BaAg2IrF8 (P2/m)

The starting structure is a calculated one from the Alexandria database (agm004891816).

The geometry is from r2SCAN (VASP, 520 eV cutoff) under symmetry constraints. Single-point runs followed with SOGGA (VASP). Values from PBEsol (Quantum ESPRESSO) and the machine-learned potential SevenNet-0 follow a separate relaxation.

Computing times, on virtual CPUs of a shared Intel Xeon server
Method | k-points | One run
r2SCAN (VASP) | 7×4×6 | not given
r2SCAN (GPAW) | 7×4×6 | 16 min on 8 CPUs
PBEsol (Quantum ESPRESSO) | 7×4×6 | not given
SOGGA (VASP) | 7×4×6 | not given
HSE06 (VASP) | 4×2×3 | not given
SevenNet-0 | n/a | under 1 s on 1 CPU
One run is the wall time to compute the 12-atom cell from scratch, at fixed geometry with those k-points, plus any analysis of its bands, orbitals and charges, which differs between methods.

r2SCAN tends to overstate a metal's moments. r2SCAN often misses the gap of magnetic compounds like this one. SOGGA is a GGA for solids, which keeps the gradient expansion to second order. The density of states is a broadened average over interpolated bands, and can be 20% or more from the value at the Fermi level itself. The spins were started parallel, and another order may lie lower.

data_BaAg2IrF8
_symmetry_space_group_name_H-M 'P2/m'
_symmetry_Int_Tables_number 10
_cell_length_a 4.41
_cell_length_b 7.69
_cell_length_c 5.487
_cell_angle_alpha 90
_cell_angle_beta 97.69
_cell_angle_gamma 90
loop_
_atom_site_label
_atom_site_fract_x
_atom_site_fract_y
_atom_site_fract_z
F1 0.0362 0 0.7618
F2 0.1131 0.5 0.2813
F3 0.5912 0.3074 0.2794
Ag1 0 0.2544 0
Ba1 0.5 0 0.5
Ir1 0.5 0.5 0.5

Formation energy (eV/atom): r2SCAN gives −2.135, PBEsol gives −1.866, SevenNet-0 gives −1.902
Spin moment per atom (μB): r2SCAN gives 0.08, PBEsol gives 0.08, SOGGA gives 0.08
Volume per atom (Å³): r2SCAN gives 15.37, PBEsol gives 15.36, SevenNet-0 gives 17.01
Bulk modulus (GPa): SevenNet-0 gives 31
Density of states within 0.4 eV of E_F (states/eV per atom): r2SCAN gives 0.40, PBEsol gives 0.47, SOGGA gives 0.49

It has no band gap in r2SCAN, and the states at the Fermi level are mainly Ir d, F p and Ag d.

At 0 K, SevenNet-0 finds no imaginary vibration in a supercell of 48 atoms.